Relaxed structures: Mn2IrRh2PtAl2

In Mn2IrRh2PtAl2, a fraction x of the Al atoms was replaced by Ga. Every composition used one cell of 16 atoms with 4 of these sites, and the atoms and the lattice relaxed.

Mn2IrRh2PtAl2 (P-4m2), spin-polarized, relaxed in PBEsol:
{"group": "P-4m2", "cell": {"a": 4.246, "c": 6.018}, "sites": [["Al", "2g", 0, 0.5, 0.7566], ["Ir", "1c", 0.5, 0.5, 0.5], ["Mn", "2g", 0, 0.5, 0.2453], ["Pt", "1d", 0, 0, 0.5], ["Rh", "1a", 0, 0, 0], ["Rh", "1b", 0.5, 0.5, 0]]}

Mn2IrRh2PtGa2 (P-4m2), spin-polarized, relaxed in PBEsol:
{"group": "P-4m2", "cell": {"a": 4.254, "c": 6.037}, "sites": [["Ga", "2g", 0, 0.5, 0.7585], ["Ir", "1c", 0.5, 0.5, 0.5], ["Mn", "2g", 0, 0.5, 0.2465], ["Pt", "1d", 0, 0, 0.5], ["Rh", "1a", 0, 0, 0], ["Rh", "1b", 0.5, 0.5, 0]]}
